Relaxed structures: In2AlP2As

Biaxial strain was applied to In2AlP2As in the (0001) plane. Positive strain is tensile. Indices refer to the conventional cell of the ordered crystal (P3m1). The atoms and the rest of the lattice relaxed, so that the only stress is the imposed one.

In2AlP2As (P3m1), relaxed in N12 (VASP):
{"group": "P3m1", "cell": {"a": 4.083, "c": 9.988}, "sites": [["Al", "1b", "1/3", "2/3", 0.3275], ["As", "1c", "2/3", "1/3", 0.4029], ["In", "1a", 0, 0, 0.0062], ["In", "1c", "2/3", "1/3", 0.6659], ["P", "1a", 0, 0, 0.7536], ["P", "1b", "1/3", "2/3", 0.094]]}

In2AlP2As (P3m1), -0.5% biaxial strain in the (0001) plane, relaxed in r2SCAN (VASP):
{"group": "P3m1", "cell": {"a": 4.102, "c": 10.112}, "sites": [["Al", "1b", "1/3", "2/3", 0.3275], ["As", "1c", "2/3", "1/3", 0.4036], ["In", "1a", 0, 0, 0.0056], ["In", "1c", "2/3", "1/3", 0.665], ["P", "1a", 0, 0, 0.7538], ["P", "1b", "1/3", "2/3", 0.0944]]}

In2AlP2As (P3m1), -0.5% biaxial strain in the (0001) plane, relaxed in PBEsol (Quantum ESPRESSO):
{"group": "P3m1", "cell": {"a": 4.091, "c": 10.081}, "sites": [["Al", "1b", "1/3", "2/3", 0.3277], ["As", "1c", "2/3", "1/3", 0.4039], ["In", "1a", 0, 0, 0.0055], ["In", "1c", "2/3", "1/3", 0.6652], ["P", "1a", 0, 0, 0.7538], ["P", "1b", "1/3", "2/3", 0.0939]]}

In2AlP2As (P3m1), -0.5% biaxial strain in the (0001) plane, relaxed in N12 (VASP):
{"group": "P3m1", "cell": {"a": 4.063, "c": 10.016}, "sites": [["Al", "1b", "1/3", "2/3", 0.3272], ["As", "1c", "2/3", "1/3", 0.4033], ["In", "1a", 0, 0, 0.0057], ["In", "1c", "2/3", "1/3", 0.6653], ["P", "1a", 0, 0, 0.754], ["P", "1b", "1/3", "2/3", 0.0945]]}

In2AlP2As (P3m1), +0.5% biaxial strain in the (0001) plane, relaxed in r2SCAN (VASP):
{"group": "P3m1", "cell": {"a": 4.143, "c": 10.057}, "sites": [["Al", "1b", "1/3", "2/3", 0.328], ["As", "1c", "2/3", "1/3", 0.4028], ["In", "1a", 0, 0, 0.0065], ["In", "1c", "2/3", "1/3", 0.6661], ["P", "1a", 0, 0, 0.753], ["P", "1b", "1/3", "2/3", 0.0935]]}

In2AlP2As (P3m1), +0.5% biaxial strain in the (0001) plane, relaxed in PBEsol (Quantum ESPRESSO):
{"group": "P3m1", "cell": {"a": 4.132, "c": 10.022}, "sites": [["Al", "1b", "1/3", "2/3", 0.3283], ["As", "1c", "2/3", "1/3", 0.4031], ["In", "1a", 0, 0, 0.0065], ["In", "1c", "2/3", "1/3", 0.6663], ["P", "1a", 0, 0, 0.753], ["P", "1b", "1/3", "2/3", 0.0929]]}

In2AlP2As (P3m1), +0.5% biaxial strain in the (0001) plane, relaxed in N12 (VASP):
{"group": "P3m1", "cell": {"a": 4.104, "c": 9.96}, "sites": [["Al", "1b", "1/3", "2/3", 0.3277], ["As", "1c", "2/3", "1/3", 0.4026], ["In", "1a", 0, 0, 0.0066], ["In", "1c", "2/3", "1/3", 0.6664], ["P", "1a", 0, 0, 0.7532], ["P", "1b", "1/3", "2/3", 0.0935]]}

In2AlP2As (P3m1), +1% biaxial strain in the (0001) plane, relaxed in r2SCAN (VASP):
{"group": "P3m1", "cell": {"a": 4.163, "c": 10.03}, "sites": [["Al", "1b", "1/3", "2/3", 0.3282], ["As", "1c", "2/3", "1/3", 0.4024], ["In", "1a", 0, 0, 0.007], ["In", "1c", "2/3", "1/3", 0.6666], ["P", "1a", 0, 0, 0.7527], ["P", "1b", "1/3", "2/3", 0.0931]]}

In2AlP2As (P3m1), +1% biaxial strain in the (0001) plane, relaxed in PBEsol (Quantum ESPRESSO):
{"group": "P3m1", "cell": {"a": 4.153, "c": 9.993}, "sites": [["Al", "1b", "1/3", "2/3", 0.3286], ["As", "1c", "2/3", "1/3", 0.4027], ["In", "1a", 0, 0, 0.0069], ["In", "1c", "2/3", "1/3", 0.6668], ["P", "1a", 0, 0, 0.7526], ["P", "1b", "1/3", "2/3", 0.0925]]}

In2AlP2As (P3m1), +1% biaxial strain in the (0001) plane, relaxed in N12 (VASP):
{"group": "P3m1", "cell": {"a": 4.124, "c": 9.934}, "sites": [["Al", "1b", "1/3", "2/3", 0.328], ["As", "1c", "2/3", "1/3", 0.4022], ["In", "1a", 0, 0, 0.0071], ["In", "1c", "2/3", "1/3", 0.6669], ["P", "1a", 0, 0, 0.7528], ["P", "1b", "1/3", "2/3", 0.0931]]}

In2AlP2As (P3m1), +1% biaxial strain in the (0001) plane, other dimensions held, relaxed in r2SCAN (VASP):
{"group": "P3m1", "cell": {"a": 4.163, "c": 10.084}, "sites": [["Al", "1b", "1/3", "2/3", 0.3279], ["As", "1c", "2/3", "1/3", 0.4028], ["In", "1a", 0, 0, 0.0067], ["In", "1c", "2/3", "1/3", 0.6663], ["P", "1a", 0, 0, 0.753], ["P", "1b", "1/3", "2/3", 0.0934]]}

In2AlP2As (P3m1), +1% biaxial strain in the (0001) plane, other dimensions held, relaxed in PBEsol (Quantum ESPRESSO):
{"group": "P3m1", "cell": {"a": 4.153, "c": 10.051}, "sites": [["Al", "1b", "1/3", "2/3", 0.3282], ["As", "1c", "2/3", "1/3", 0.4031], ["In", "1a", 0, 0, 0.0066], ["In", "1c", "2/3", "1/3", 0.6666], ["P", "1a", 0, 0, 0.7529], ["P", "1b", "1/3", "2/3", 0.0928]]}

In2AlP2As (P3m1), +1% biaxial strain in the (0001) plane, other dimensions held, relaxed in N12 (VASP):
{"group": "P3m1", "cell": {"a": 4.124, "c": 9.988}, "sites": [["Al", "1b", "1/3", "2/3", 0.3276], ["As", "1c", "2/3", "1/3", 0.4025], ["In", "1a", 0, 0, 0.0068], ["In", "1c", "2/3", "1/3", 0.6666], ["P", "1a", 0, 0, 0.7531], ["P", "1b", "1/3", "2/3", 0.0934]]}
